Magnetic moments of CaMnGeO5 (C2/c)

The starting structure is that of CaTiSiO5 (C2/c), with Ti replaced by Mn, and Si replaced by Ge.

VASP relaxed the atoms and the lattice in PBE+U, with PBE PAW potentials (O, Ca_pv, Mn_pv, Ge_d), a 520 eV cutoff, Gaussian smearing of 0.05 eV, U = 3.9 eV on Mn d and 5×5×4 k-points along the computed cell's own vectors. r2SCAN was run once at that geometry, with no U, from the same starting spins. The spins are collinear and spin–orbit coupling is left out, so no moment has an orbital part. An atom's moment is the part within a sphere round it, so the atoms' moments needn't add up to the cell's. In a test, such moments on V to Ni lay typically 0.2 to 0.4 μB from measured ordered moments. In a test, a search of spin orders like the one below ended with antiparallel spins for three in four known antiferromagnets, and with parallel ones for seven in eight ferromagnets.

Computing times, on virtual CPUs of a shared Intel Xeon server
Method | k-points | Work | Runs | Total CPU time
PBE+U (VASP) | 5×5×4 | 1 cell of 16 atoms, relaxed | 3 | 45 min
r2SCAN (VASP) | 5×5×4 | 1 cell of 16 atoms, fixed geometry | 1 | 40 min
A total includes any relaxation, mostly from another method's geometry, and further runs for band edges, spin states, other properties or references, whose cells and meshes can differ.

The PBE+U formation energy is against the pure elements, each relaxed by the same method but with no U on Mn. It includes the fitted corrections of Wang et al. (2021) that the Materials Project uses: −0.687 eV for each O and −1.668 eV for each Mn. In a test on known compounds, such values lay typically 0.05 eV per atom from measured enthalpies, and over 0.18 in one case of ten. It doesn't show whether the crystal is stable against other compounds.

Net spin moment of the 16-atom cell: PBE+U gives 6.00 μB, r2SCAN gives 5.99 μB
Formation energy: PBE+U gives −2.399 eV/atom
Volume: PBE+U gives 11.94 Å³ per atom

In PBE+U the state given has parallel spins, and a gap at the computed k-points. Its spins started with sizes of 5 μB on Mn. The crystal was first relaxed from a start with parallel spins, and one other pattern of signs was then tried at that geometry. The first state is the one given. The other had antiparallel spins that cancel, and lay 8 meV per atom of Mn above it. So small a difference leaves the true order open. The relaxation kept the symmetry of the atoms and their starting spins. Any distortions of under 0.02 Å were then averaged out.

The crystal is monoclinic, C2/c (No. 15), with a = 6.663 Å, b = 8.859 Å, c = 7.111 Å, β = 114.4°. These and the sites are of the conventional cell, and the computed one has 16 atoms.

Element | Site | Position | Spin moment in PBE+U (μB) | Spin moment in r2SCAN (μB)
O | 4e | 0, 0.5704, 1/4 | −0.02 | 0.07
O | 8f | 0.1927, 0.0583, 0.4248 | −0.04 | −0.01
O | 8f | 0.1058, 0.2962, 0.1025 | −0.04 | −0.01
Ca | 4e | 0, 0.1730, 3/4 | 0.01 | 0.01
Mn | 4b | 0, 1/2, 0 | 3.11 | 2.87
Ge | 4e | 0, 0.1866, 1/4 | 0.01 | 0.01